Relaxed structures from a DFT study of Ru on Al's site in AlAs (F-43m)

They can include metastable forms and reference structures, such as a clean host or a free molecule. Learned potentials proposed many of the starting structures, and made any amorphous part.

A periodic cell (Al26As27Ru, charge -1), relaxed in r2SCAN:
54
Lattice="-8.5181 0 8.5181 0 8.5181 8.5181 -8.5181 8.5181 0" pbc="T T T"
Al -2.82 5.601 2.808
Al -8.525 5.732 2.807
Al -8.475 11.292 2.844
Al -5.618 8.477 2.908
As -4.264 4.228 4.255
As -7.082 7.067 4.29
As -9.936 9.924 4.273
Al -2.916 8.486 5.597
Al -5.708 5.602 5.703
Al -8.513 8.496 5.684
Al -11.354 11.344 5.685
As -7.128 4.166 7.106
As -9.937 7.076 7.104
As -4.294 7.075 7.069
As -12.77 9.925 7.101
As -7.109 9.945 7.095
As -9.947 12.79 7.088
Ru -8.539 0.22 8.501
Al -8.527 5.618 8.51
Al -14.236 5.733 8.514
Al -2.813 5.734 8.509
Al -11.359 8.497 8.525
Al -5.693 8.5 8.499
Al -2.864 11.303 8.45
Al -8.523 11.378 8.514
Al -14.202 11.289 8.563
As -9.837 15.725 9.835
As -9.929 4.166 9.911
As -7.119 7.078 9.916
As -9.944 9.945 9.927
As -4.28 9.928 9.919
As -12.774 12.797 9.923
As -7.101 12.792 9.94
As -12.754 7.069 9.957
As -15.541 9.79 10.026
Al -8.538 8.5 11.339
Al -2.817 8.523 11.322
Al -5.693 11.344 11.341
Al -11.367 11.367 11.347
Al -5.685 5.675 11.35
As -9.967 7.073 12.736
As -9.95 12.805 12.747
As -7.117 9.929 12.751
As -12.789 9.967 12.767
As -15.629 12.798 12.783
As -12.789 15.631 12.767
Al -8.526 5.734 14.219
Al -5.719 8.524 14.217
Al -8.587 11.305 14.164
Al -14.207 11.368 14.19
Al -11.373 14.196 14.183
As -10.049 9.836 15.494
As -12.807 12.804 15.608
As -15.725 15.727 15.715

A periodic cell (Al26As27Ru, charge -1, atomic moments summing to 1.4 μB), relaxed in r2SCAN:
54
Lattice="-8.5181 0 8.5181 0 8.5181 8.5181 -8.5181 8.5181 0" pbc="T T T"
Al -2.85 5.675 2.828
As -7.101 7.088 4.243
As -9.934 9.937 4.237
As -4.269 4.248 4.25
Al -2.861 2.803 5.662
Al -5.688 5.674 5.673
Al -0.019 5.656 5.677
Al -8.521 8.507 5.658
As -7.109 4.261 7.092
As -9.949 7.105 7.09
As -4.254 7.09 7.082
As -12.807 9.934 7.104
As -7.101 9.93 7.085
As -9.959 12.738 7.076
Al -5.709 2.837 8.541
Al -8.526 5.679 8.511
Al -11.384 8.507 8.517
Al -5.67 8.508 8.502
Ru -0.005 8.517 8.513
Al -8.528 11.34 8.509
Al -11.351 14.178 8.502
Al -5.703 14.176 8.516
As -9.945 4.262 9.929
As -12.802 7.089 9.936
As -7.105 7.107 9.93
As -15.63 9.927 9.938
As -9.955 9.929 9.934
As -4.249 9.935 9.916
As -7.098 12.739 9.941
As -12.785 12.783 9.934
As -9.88 15.578 9.874
Al -8.499 2.841 11.337
Al -14.217 8.54 11.344
Al -8.519 14.173 11.343
Al -11.32 17.022 11.308
Al -5.684 5.68 11.351
Al -8.534 8.508 11.362
Al -5.678 11.323 11.356
Al -11.375 11.355 11.358
As -9.955 7.089 12.776
As -12.785 9.933 12.771
As -7.121 9.937 12.782
As -15.618 12.784 12.77
As -9.954 12.782 12.769
As -12.787 15.635 12.768
Al -11.352 8.542 14.198
Al -5.734 8.503 14.23
Al -14.196 11.355 14.181
Al -8.557 11.357 14.205
Al -11.371 14.197 14.185
As -9.939 9.925 15.606
As -12.785 12.782 15.604
As -15.691 15.576 15.664
Al -11.343 11.354 16.997

A periodic cell (Al26As27Ru, charge +1), relaxed in r2SCAN:
54
Lattice="-8.5181 0 8.5181 0 8.5181 8.5181 -8.5181 8.5181 0" pbc="T T T"
Al -2.846 2.84 0.043
Al -5.663 5.661 0.041
Al -5.684 2.848 2.845
Al -0.05 2.845 2.837
Al -2.851 5.684 2.848
Al -5.68 8.499 2.843
Al -2.866 0.043 2.853
Al -8.494 5.661 2.859
As -4.266 4.265 4.26
As -7.109 7.109 4.263
As -9.947 9.941 4.268
Al -5.669 0.043 5.664
Al -8.49 2.841 5.681
Al -2.847 2.848 5.674
Al -11.354 5.675 5.69
Al -5.684 5.685 5.668
Al -0.045 5.665 5.657
Al -8.528 8.518 5.686
Al -2.853 8.501 5.675
Al -5.69 11.348 5.683
As -7.107 4.28 7.092
As -9.945 7.102 7.099
As -4.283 7.11 7.092
As -12.769 9.943 7.096
As -7.11 9.941 7.098
As -9.944 12.772 7.097
Al -5.687 2.846 8.47
Al -8.527 5.687 8.517
Al -2.873 5.665 8.472
Al -11.355 8.52 8.518
Al -5.698 8.52 8.517
Al -8.526 11.351 8.518
Ru -8.521 16.981 8.521
As -9.95 4.28 9.939
As -12.772 7.107 9.939
As -7.109 7.103 9.934
As -15.673 9.899 9.885
As -9.942 9.94 9.937
As -4.283 9.942 9.938
As -12.793 12.769 9.942
As -7.107 12.77 9.938
As -9.934 15.632 9.918
Al -5.699 5.679 11.345
Al -8.524 8.52 11.35
Al -11.363 11.347 11.353
As -9.946 7.11 12.769
As -12.786 9.949 12.776
As -7.105 9.942 12.767
As -15.618 12.768 12.771
As -9.953 12.766 12.782
As -12.785 15.598 12.777
As -12.777 12.766 15.611
As -15.637 15.631 15.634
As -9.893 9.892 15.671

A periodic cell (Al26As27Ru, charge -3), relaxed in r2SCAN:
54
Lattice="-8.5181 0 8.5181 0 8.5181 8.5181 -8.5181 8.5181 0" pbc="T T T"
As -7.088 7.132 4.191
As -9.939 9.935 4.21
As -4.265 4.269 4.254
Al -8.508 8.513 5.639
Al -8.51 2.969 5.659
Al -5.66 5.747 5.66
Al -11.376 11.318 5.664
Al -8.461 14.106 5.654
Al -2.081 8.053 6.433
As -7.063 4.33 7.093
As -4.225 7.048 7.149
As -9.96 7.119 7.078
As -12.83 9.935 7.101
As -7.072 9.929 7.073
As -9.953 12.726 7.084
Al -11.371 2.964 8.521
Al -8.525 5.709 8.513
Al -11.4 8.512 8.53
Al -5.64 8.51 8.508
Al -8.523 11.318 8.515
Al -5.792 2.785 8.574
Al -11.383 14.106 8.578
As -15.825 9.799 9.738
As -9.863 15.586 9.776
As -4.23 9.966 9.922
As -7.105 12.762 9.932
As -9.944 4.328 9.974
As -12.849 7.134 9.952
As -7.085 7.118 9.95
As -9.965 9.929 9.965
As -12.814 12.694 9.962
Al -8.465 2.786 11.25
Al -14.261 8.72 11.3
Al -8.549 14.23 11.298
Al -11.296 16.982 11.262
Al -11.379 5.747 11.375
Al -8.527 8.511 11.395
Al -5.68 11.34 11.353
Al -14.196 14.153 11.359
Al -11.455 11.268 11.455
As -15.593 12.695 12.742
As -9.966 12.821 12.707
As -9.886 7.047 12.808
As -7.112 9.967 12.802
As -12.799 15.648 12.757
As -12.694 9.748 12.86
Al -14.101 11.267 14.098
Al -11.383 14.185 14.174
Al -14.296 16.984 14.258
As -10.136 10.332 15.405
As -12.85 12.82 15.591
As -15.786 15.593 15.69
Ru -8.897 8.538 16.666
Al -14.26 14.234 17.007

A periodic cell (Al26As27Ru, charge -3, atomic moments summing to 1.4 μB), relaxed in r2SCAN:
54
Lattice="-8.5181 0 8.5181 0 8.5181 8.5181 -8.5181 8.5181 0" pbc="T T T"
As -4.257 4.252 4.261
As -7.087 7.08 4.265
As -9.941 9.935 4.262
Al -5.698 5.649 5.708
Al -8.509 8.51 5.67
Al -11.345 11.353 5.695
As -7.105 4.199 7.107
As -9.934 7.086 7.103
As -4.256 7.081 7.094
As -12.782 9.934 7.094
As -7.095 9.947 7.101
As -9.939 12.81 7.097
Ru -8.543 0.242 8.497
Al -8.518 5.633 8.517
Al -11.37 8.509 8.524
Al -5.664 8.51 8.514
Al -8.515 11.391 8.521
Al -14.217 11.293 8.584
Al -11.303 14.258 8.585
As -9.926 4.199 9.934
As -12.775 7.081 9.948
As -7.103 7.087 9.932
As -9.939 9.947 9.937
As -4.251 9.931 9.945
As -12.772 12.79 9.928
As -7.093 12.811 9.943
As -9.838 15.728 9.855
As -15.561 9.877 10.003
Al -11.331 5.649 11.334
Al -16.97 11.296 11.347
Al -5.687 11.352 11.344
Al -8.578 14.259 11.313
Al -11.314 16.98 11.325
Al -14.184 8.532 11.374
Al -8.525 8.51 11.367
Al -11.371 11.368 11.374
Al -14.188 14.177 11.366
As -9.942 7.079 12.775
As -12.778 9.932 12.776
As -7.092 9.933 12.775
As -15.621 12.791 12.787
As -9.929 12.793 12.766
As -12.778 15.615 12.777
Al -11.372 8.525 14.178
Al -8.573 11.303 14.202
Al -14.176 11.368 14.186
Al -11.366 14.172 14.189
Al -16.97 14.258 14.248
Al -14.237 16.98 14.234
As -10.023 9.918 15.519
As -12.784 12.791 15.632
As -15.708 15.73 15.712
Al -11.339 11.298 16.98
Al -14.246 14.26 16.975

A periodic cell (Al26As27Ru, charge -2, atomic moments summing to 0.7 μB), relaxed in r2SCAN:
54
Lattice="-8.5181 0 8.5181 0 8.5181 8.5181 -8.5181 8.5181 0" pbc="T T T"
Al -2.829 5.636 2.811
Al -5.67 8.516 2.851
As -4.262 4.229 4.249
As -9.928 9.929 4.245
As -7.085 7.067 4.259
Al -5.692 5.635 5.692
Al -8.509 8.497 5.659
Al -11.364 11.32 5.675
As -7.112 4.207 7.099
As -9.941 7.089 7.092
As -4.255 7.073 7.076
As -12.799 9.925 7.103
As -7.093 9.932 7.082
As -9.948 12.758 7.077
Ru -8.552 0.172 8.483
Al -8.521 5.645 8.506
Al -11.378 8.497 8.519
Al -5.664 8.5 8.495
Al -8.52 11.354 8.507
Al -11.31 14.22 8.527
Al -5.729 14.216 8.491
Al -14.224 11.312 8.578
As -9.804 15.661 9.821
As -9.928 4.209 9.919
As -12.785 7.071 9.941
As -7.102 7.09 9.92
As -9.949 9.933 9.93
As -4.245 9.927 9.913
As -12.769 12.79 9.924
As -7.094 12.757 9.939
As -15.585 9.856 9.984
Al -16.974 11.318 11.338
Al -5.68 11.319 11.343
Al -8.534 14.213 11.317
Al -11.294 17.002 11.29
Al -8.531 8.5 11.353
Al -11.373 11.357 11.361
Al -14.188 14.189 11.353
As -9.95 7.069 12.758
As -12.781 9.927 12.764
As -7.116 9.928 12.772
As -15.614 12.792 12.774
As -9.947 12.796 12.752
As -12.783 15.643 12.767
Al -11.373 8.513 14.159
Al -8.582 11.331 14.186
Al -14.183 11.358 14.173
Al -17.02 14.214 14.222
Al -11.372 14.189 14.176
Al -14.271 17 14.247
As -10.017 9.912 15.515
As -12.795 12.797 15.604
As -15.749 15.659 15.729
Al -11.348 11.33 16.962

A periodic cell (Al26As27Ru, charge -2, atomic moments summing to 2.1 μB), relaxed in r2SCAN:
54
Lattice="-8.5181 0 8.5181 0 8.5181 8.5181 -8.5181 8.5181 0" pbc="T T T"
As -7.107 7.09 4.241
As -9.951 9.935 4.244
As -4.268 4.258 4.251
Al -2.844 2.83 5.675
Al -5.695 5.677 5.679
Al -8.527 8.508 5.657
As -7.106 4.238 7.086
As -9.947 7.089 7.09
As -4.258 7.091 7.09
As -12.795 9.935 7.085
As -7.107 9.934 7.089
As -9.951 12.783 7.087
Al -8.528 5.65 8.509
Al -11.381 8.509 8.509
Al -5.675 8.509 8.51
Ru -0.008 8.519 8.511
Al -14.224 11.325 8.549
Al -8.528 11.365 8.509
Al -11.344 14.209 8.548
As -9.95 4.237 9.932
As -12.796 7.09 9.93
As -7.11 7.09 9.928
As -15.625 9.92 9.932
As -9.949 9.935 9.93
As -4.261 9.934 9.934
As -12.789 12.773 9.924
As -7.105 12.781 9.932
As -9.933 15.618 9.923
Al -11.358 5.677 11.342
Al -14.222 8.548 11.333
Al -17.006 11.325 11.333
Al -5.692 11.347 11.345
Al -8.564 14.205 11.33
Al -11.348 16.993 11.333
Al -8.528 8.509 11.362
Al -11.378 11.357 11.361
Al -14.202 14.178 11.353
As -9.947 7.091 12.779
As -12.785 9.926 12.77
As -7.104 9.934 12.776
As -15.629 12.773 12.767
As -9.943 12.771 12.771
As -12.788 15.609 12.768
Al -11.348 8.55 14.208
Al -8.568 11.324 14.205
Al -14.194 11.356 14.178
Al -17.008 14.208 14.21
Al -11.372 14.175 14.183
Al -14.224 16.993 14.206
As -9.944 9.921 15.609
As -12.784 12.77 15.614
As -15.635 15.618 15.62
Al -11.348 11.323 16.989
Al -14.226 14.206 16.991

A periodic cell (Al63As64Ru, charge -1, atomic moments summing to 1.4 μB), relaxed in r2SCAN:
128
Lattice="-11.3574 0 11.3574 0 11.3574 11.3574 -11.3574 11.3574 0" pbc="T T T"
Al -5.687 8.522 2.835
As -12.765 12.78 4.243
As -4.257 4.255 4.256
As -7.099 7.094 4.259
As -9.933 9.933 4.252
Al -5.68 5.671 5.678
Al -8.521 8.52 5.675
Al -2.838 8.52 5.682
Al -11.353 11.354 5.663
Al -14.192 14.181 5.666
As -7.103 4.255 7.101
As -9.938 7.097 7.097
As -4.261 7.094 7.097
As -12.777 9.941 7.094
As -7.093 9.936 7.094
As -15.621 12.775 7.097
As -9.936 12.774 7.093
As -12.778 15.607 7.089
Al -8.524 5.674 8.524
Al -11.359 8.518 8.514
Al -5.672 8.522 8.522
Al -14.201 11.354 8.516
Al -8.513 11.356 8.513
Al -17.054 14.18 8.526
Al -11.355 14.193 8.513
Al -14.204 17.016 8.512
Al -11.365 19.866 8.53
As -9.941 4.26 9.939
As -12.778 7.103 9.938
As -7.096 7.098 9.937
As -15.624 9.942 9.94
As -9.937 9.938 9.936
As -4.245 9.935 9.932
As -12.779 12.777 9.937
As -7.091 12.774 9.936
As -15.628 15.605 9.937
As -9.936 15.613 9.935
As -12.788 18.428 9.926
As -18.48 12.778 9.952
Ru -11.356 0.026 11.358
Al -11.358 5.675 11.358
Al -14.203 8.518 11.357
Al -8.513 8.518 11.358
Al -17.057 11.353 11.363
Al -11.358 11.356 11.357
Al -5.659 11.354 11.352
Al -19.901 14.194 11.389
Al -14.203 14.192 11.361
Al -8.513 14.192 11.354
Al -17.035 17.036 11.363
Al -11.358 17.032 11.357
Al -14.175 19.871 11.352
Al -8.54 19.87 11.362
As -12.699 21.271 12.71
As -12.776 4.26 12.776
As -15.621 7.098 12.777
As -9.938 7.103 12.777
As -18.472 9.935 12.782
As -12.78 9.938 12.778
As -7.092 9.942 12.774
As -21.301 12.773 12.788
As -15.625 12.774 12.778
As -9.937 12.777 12.778
As -4.237 12.778 12.763
As -18.453 15.625 12.78
As -12.78 15.613 12.779
As -7.088 15.606 12.777
As -9.929 18.428 12.788
As -15.614 18.458 12.774
Al -14.137 22.703 14.141
Al -14.192 5.674 14.19
Al -11.357 8.518 14.201
Al -19.89 11.381 14.189
Al -14.203 11.356 14.201
Al -8.515 11.354 14.198
Al -22.687 14.201 14.184
Al -17.043 14.197 14.202
Al -11.362 14.193 14.202
Al -5.663 14.18 14.189
Al -19.872 17.04 14.201
Al -14.199 17.038 14.198
Al -8.513 17.016 14.202
Al -17.028 19.877 14.194
Al -11.352 19.867 14.184
As -12.779 7.097 15.618
As -15.623 9.936 15.62
As -9.94 9.942 15.621
As -18.452 12.776 15.622
As -12.78 12.774 15.622
As -7.096 12.775 15.617
As -21.292 15.629 15.624
As -15.618 15.618 15.617
As -9.939 15.607 15.625
As -18.453 18.467 15.618
As -12.776 18.456 15.616
As -15.595 21.306 15.595
Al -17.036 11.37 17.037
Al -19.871 14.198 17.031
Al -14.201 14.198 17.042
Al -8.525 14.181 17.049
Al -22.711 17.037 17.038
Al -17.036 17.04 17.036
Al -11.364 17.036 17.034
Al -19.879 19.876 17.043
Al -14.195 19.875 17.029
Al -17.037 22.706 17.036
Al -11.363 11.353 17.052
As -12.781 15.628 18.449
As -12.783 9.933 18.463
As -15.62 12.775 18.451
As -9.952 12.78 18.472
As -18.454 15.618 18.456
As -21.297 18.455 18.456
As -15.62 18.466 18.454
As -18.478 21.305 18.476
Al -14.182 11.381 19.885
Al -17.029 14.197 19.871
Al -11.387 14.2 19.89
Al -19.874 17.038 19.874
Al -14.2 17.039 19.872
Al -17.045 19.876 19.879
Al -19.936 22.701 19.931
As -12.773 12.773 21.288
As -15.62 15.625 21.293
As -18.459 18.457 21.298
As -21.374 21.269 21.362
Al -14.173 14.194 22.683
Al -17.039 17.036 22.708

A periodic cell (Al63As64Ru, charge +1), relaxed in r2SCAN:
128
Lattice="-11.3574 0 11.3574 0 11.3574 11.3574 -11.3574 11.3574 0" pbc="T T T"
Al -2.84 2.84 0.035
Al -5.678 5.676 0.014
Al -8.509 8.51 0.033
Al -2.848 0.036 2.846
Al -5.685 2.846 2.846
Al -0.034 2.842 2.84
Al -8.512 5.675 2.846
Al -2.845 5.686 2.845
Al -11.327 8.51 2.847
Al -5.673 8.514 2.845
Al -8.516 11.331 2.841
As -4.26 4.262 4.259
As -7.098 7.101 4.26
As -9.938 9.94 4.268
As -12.777 12.778 4.271
Al -5.679 0.015 5.679
Al -8.512 2.845 5.674
Al -2.845 2.845 5.683
Al -11.346 5.676 5.679
Al -5.679 5.68 5.678
Al -0.013 5.676 5.678
Al -14.194 8.517 5.684
Al -8.514 8.515 5.683
Al -2.845 8.515 5.673
Al -11.357 11.357 5.691
Al -5.679 11.351 5.678
Al -8.519 14.193 5.678
As -7.099 4.262 7.098
As -9.939 7.103 7.1
As -4.26 7.101 7.097
As -12.779 9.938 7.1
As -7.103 9.941 7.1
As -15.614 12.778 7.1
As -9.937 12.781 7.099
As -12.78 15.615 7.1
Al -8.51 0.036 8.511
Al -11.325 2.84 8.518
Al -5.673 2.846 8.511
Al -14.193 5.677 8.522
Al -8.514 5.686 8.511
Al -2.846 5.675 8.511
Al -17.029 8.517 8.522
Al -11.357 8.521 8.521
Al -5.686 8.515 8.511
Al -0.033 8.511 8.509
Al -2.841 11.331 8.517
Al -14.194 11.359 8.52
Al -8.522 11.357 8.52
Al -11.359 14.195 8.519
Al -5.678 14.193 8.52
Al -8.519 17.03 8.519
As -9.939 4.274 9.936
As -12.779 7.102 9.935
As -7.102 7.104 9.937
As -15.614 9.938 9.936
As -9.939 9.94 9.938
As -4.272 9.941 9.935
As -18.441 12.778 9.937
As -12.777 12.779 9.937
As -7.101 12.781 9.935
As -15.613 15.615 9.935
As -9.937 15.616 9.935
As -12.777 18.444 9.937
Al -8.517 2.842 11.32
Al -5.68 5.677 11.342
Al -2.849 8.511 11.322
Al -11.358 5.693 11.357
Al -14.194 8.521 11.358
Al -8.522 8.521 11.356
Al -17.022 11.357 11.358
Al -11.358 11.359 11.357
Al -5.693 11.358 11.356
Al -14.195 14.195 11.356
Al -8.521 14.195 11.359
Al -11.357 17.023 11.357
Ru -11.355 22.693 11.359
As -21.343 12.733 12.727
As -12.745 21.331 12.742
As -12.777 4.274 12.777
As -15.613 7.103 12.777
As -9.937 7.102 12.778
As -18.444 9.94 12.778
As -12.776 9.94 12.776
As -7.101 9.938 12.778
As -15.615 12.781 12.779
As -9.938 12.779 12.777
As -4.274 12.778 12.777
As -18.464 15.609 12.776
As -12.779 15.616 12.779
As -7.102 15.614 12.779
As -9.938 18.444 12.777
As -15.613 18.46 12.779
Al -8.522 5.679 14.192
Al -11.358 8.521 14.194
Al -5.686 8.518 14.193
Al -14.194 11.357 14.194
Al -8.521 11.359 14.194
Al -17.036 14.193 14.195
Al -11.356 14.195 14.195
Al -14.196 17.03 14.195
As -12.776 7.103 15.614
As -15.613 9.94 15.614
As -9.937 9.938 15.614
As -18.464 12.778 15.608
As -12.779 12.781 15.615
As -7.102 12.778 15.614
As -21.296 15.609 15.608
As -15.619 15.615 15.618
As -9.936 15.614 15.614
As -18.458 18.453 15.615
As -12.78 18.459 15.612
As -15.612 21.29 15.611
Al -8.522 8.518 17.03
Al -11.358 11.357 17.023
Al -14.195 14.193 17.037
Al -17.037 17.035 17.036
As -12.778 9.941 18.445
As -9.938 12.778 18.443
As -15.609 12.777 18.464
As -18.454 15.615 18.454
As -12.777 15.608 18.464
As -21.292 18.46 18.46
As -15.615 18.452 18.456
As -18.46 21.29 18.461
As -12.727 12.73 21.347
As -15.608 15.608 21.297
As -18.46 18.46 21.293
As -21.329 21.33 21.329

A periodic cell (Al63As64Ru, charge -2, atomic moments summing to 2.1 μB), relaxed in r2SCAN:
128
Lattice="-11.3574 0 11.3574 0 11.3574 11.3574 -11.3574 11.3574 0" pbc="T T T"
As -9.94 9.938 4.245
As -12.781 12.778 4.246
As -4.258 4.26 4.258
As -7.1 7.102 4.257
Al -5.679 5.681 5.679
Al -8.529 8.53 5.67
Al -11.359 11.357 5.656
Al -14.187 14.188 5.67
As -7.1 4.26 7.099
As -9.937 7.095 7.095
As -4.258 7.102 7.1
As -12.776 9.94 7.094
As -7.094 9.939 7.094
As -15.619 12.78 7.096
As -9.941 12.776 7.094
As -12.778 15.622 7.095
Al -8.529 5.669 8.529
Al -11.361 8.512 8.514
Al -5.67 8.53 8.529
Al -14.201 11.354 8.514
Al -8.513 11.36 8.514
Al -17.045 14.188 8.528
Al -11.354 14.201 8.514
Al -14.187 17.046 8.528
As -9.936 4.244 9.937
As -12.774 7.093 9.94
As -7.095 7.096 9.937
As -15.621 9.94 9.939
As -9.937 9.937 9.937
As -4.244 9.937 9.94
As -18.469 12.778 9.934
As -12.778 12.779 9.937
As -7.093 12.775 9.941
As -15.62 15.622 9.937
As -9.939 15.623 9.939
As -12.778 18.471 9.937
Ru -11.358 0.012 11.357
Al -11.357 5.652 11.358
Al -14.201 8.512 11.354
Al -8.514 8.512 11.361
Al -17.059 11.357 11.356
Al -11.358 11.356 11.357
Al -5.655 11.356 11.359
Al -19.899 14.169 11.393
Al -14.201 14.201 11.36
Al -8.514 14.201 11.355
Al -17.036 17.036 11.373
Al -11.358 17.059 11.357
Al -14.17 19.899 11.396
As -12.778 4.244 12.779
As -15.62 7.096 12.778
As -9.94 7.094 12.775
As -18.47 9.938 12.775
As -12.778 9.937 12.778
As -7.095 9.94 12.776
As -21.3 12.768 12.774
As -15.621 12.776 12.774
As -9.937 12.779 12.778
As -4.245 12.778 12.781
As -18.454 15.62 12.772
As -12.776 15.623 12.775
As -7.095 15.622 12.778
As -15.621 18.454 12.776
As -9.937 18.471 12.777
As -12.763 21.306 12.766
Al -14.186 5.669 14.186
Al -17.045 8.53 14.186
Al -11.354 8.512 14.201
Al -19.898 11.391 14.174
Al -14.201 11.36 14.201
Al -8.514 11.354 14.201
Al -22.68 14.169 14.174
Al -17.046 14.197 14.199
Al -11.361 14.201 14.201
Al -5.67 14.187 14.187
Al -19.874 17.026 14.199
Al -14.201 17.043 14.201
Al -8.529 17.046 14.186
Al -17.031 19.87 14.201
Al -11.395 19.898 14.172
Al -14.171 22.676 14.173
As -12.778 7.096 15.62
As -15.621 9.939 15.621
As -9.939 9.94 15.621
As -18.453 12.774 15.619
As -12.774 12.775 15.622
As -7.096 12.779 15.619
As -21.3 15.62 15.619
As -15.616 15.613 15.617
As -9.938 15.622 15.62
As -18.458 18.454 15.615
As -12.777 18.453 15.621
As -15.621 21.298 15.62
Al -14.186 8.53 17.045
Al -17.036 11.377 17.037
Al -19.873 14.197 17.027
Al -14.198 14.197 17.047
Al -8.528 14.188 17.045
Al -22.699 17.036 17.036
Al -17.036 17.033 17.036
Al -11.374 17.036 17.037
Al -19.872 19.87 17.042
Al -14.2 19.87 17.03
Al -17.036 22.704 17.036
Al -11.356 11.356 17.06
As -12.775 9.937 18.471
As -15.618 12.774 18.454
As -9.934 12.778 18.469
As -18.456 15.613 18.457
As -12.772 15.619 18.454
As -21.296 18.454 18.452
As -15.615 18.453 18.458
As -18.452 21.298 18.451
Al -14.173 11.391 19.9
Al -17.026 14.197 19.874
Al -11.392 14.169 19.899
Al -19.871 17.043 19.872
Al -14.198 17.025 19.874
Al -22.677 19.899 19.902
Al -17.042 19.87 19.872
Al -19.9 22.676 19.901
As -12.772 12.769 21.299
As -15.618 15.619 21.301
As -18.451 18.453 21.296
As -21.308 21.306 21.308
Al -14.172 14.169 22.681
Al -17.036 17.036 22.699
Al -19.901 19.899 22.677

A periodic cell (Al63As64Ru, atomic moments summing to 0.7 μB), relaxed in r2SCAN:
128
Lattice="-11.3574 0 11.3574 0 11.3574 11.3574 -11.3574 11.3574 0" pbc="T T T"
Al -8.526 8.547 0.021
Al -2.819 0.015 2.82
Al -8.52 5.683 2.839
Al -2.83 5.651 2.831
Al -11.338 8.544 2.836
Al -5.666 8.503 2.842
Al -11.347 14.162 2.833
Al -8.473 11.339 2.887
As -4.26 4.249 4.26
As -7.096 7.095 4.263
As -9.923 9.934 4.281
As -12.774 12.774 4.267
Al -5.68 0.007 5.678
Al -5.678 5.671 5.68
Al -14.189 8.523 5.683
Al -8.517 8.502 5.693
Al -2.84 8.506 5.669
Al -11.352 11.353 5.685
Al -5.679 11.353 5.679
Al -14.192 14.196 5.683
Al -8.513 14.193 5.685
Al -11.355 17.037 5.68
As -7.099 4.249 7.098
As -9.938 7.082 7.109
As -4.261 7.096 7.097
As -12.771 9.939 7.108
As -7.097 9.931 7.098
As -15.614 12.779 7.102
As -9.937 12.777 7.103
As -12.776 15.62 7.103
Al -8.54 0.014 8.537
Al -8.528 5.65 8.527
Al -2.838 5.684 8.52
Al -17.034 8.524 8.528
Al -11.356 8.507 8.523
Al -5.689 8.506 8.518
Al -2.885 11.348 8.472
Al -14.194 11.358 8.522
Al -8.516 11.353 8.516
Al -17.035 14.195 8.524
Al -11.357 14.197 8.521
Al -5.684 14.196 8.512
Al -8.526 17.044 8.527
As -9.947 4.224 9.943
As -12.775 7.086 9.941
As -7.108 7.085 9.936
As -15.609 9.939 9.946
As -9.938 9.936 9.936
As -4.275 9.938 9.923
As -18.452 12.773 9.942
As -12.775 12.779 9.941
As -7.102 12.779 9.935
As -15.613 15.62 9.939
As -9.943 15.621 9.943
As -12.778 18.467 9.936
Al -2.828 8.551 11.339
Al -2.836 14.167 11.341
Ru -11.365 0.084 11.355
Al -11.358 5.655 11.357
Al -5.679 5.679 11.358
Al -14.193 8.508 11.36
Al -8.523 8.509 11.354
Al -17.033 11.353 11.363
Al -11.358 11.353 11.358
Al -5.684 11.355 11.351
Al -19.884 14.163 11.37
Al -14.195 14.197 11.359
Al -8.52 14.198 11.356
Al -11.358 17.049 11.358
Al -5.681 17.037 11.355
As -12.703 21.351 12.718
As -12.771 4.225 12.769
As -15.607 7.083 12.779
As -9.944 7.088 12.772
As -18.438 9.935 12.794
As -12.78 9.936 12.778
As -7.108 9.94 12.769
As -21.264 12.683 12.811
As -15.614 12.777 12.778
As -9.942 12.78 12.774
As -4.264 12.775 12.772
As -18.459 15.608 12.783
As -12.773 15.621 12.772
As -7.103 15.621 12.776
As -15.605 18.474 12.772
As -9.936 18.465 12.78
Al -8.52 5.678 14.197
Al -11.361 8.509 14.192
Al -5.685 8.524 14.188
Al -14.2 11.353 14.199
Al -8.523 11.359 14.193
Al -17.032 14.192 14.203
Al -11.36 14.198 14.196
Al -5.681 14.196 14.19
Al -14.189 17.044 14.19
As -12.779 7.085 15.608
As -15.618 9.931 15.618
As -9.946 9.94 15.607
As -18.436 12.784 15.638
As -12.781 12.779 15.613
As -7.102 12.781 15.613
As -21.291 15.607 15.614
As -15.613 15.629 15.608
As -9.94 15.621 15.613
As -18.454 18.46 15.617
As -12.774 18.473 15.606
As -15.606 21.296 15.605
Al -8.528 8.523 17.03
Al -11.364 11.355 17.031
Al -14.205 14.197 17.03
Al -8.526 14.196 17.034
Al -17.037 17.036 17.036
Al -11.362 17.038 17.034
As -12.791 9.938 18.44
As -15.64 12.787 18.433
As -9.944 12.775 18.45
As -18.464 15.629 18.462
As -12.785 15.614 18.453
As -21.3 18.474 18.468
As -15.621 18.462 18.453
As -18.468 21.295 18.465
Al -11.375 8.551 19.886
Al -11.377 14.17 19.875
Al -14.201 17.035 19.873
As -12.815 12.704 21.253
As -15.618 15.612 21.291
As -18.468 18.473 21.301
As -21.36 21.354 21.369
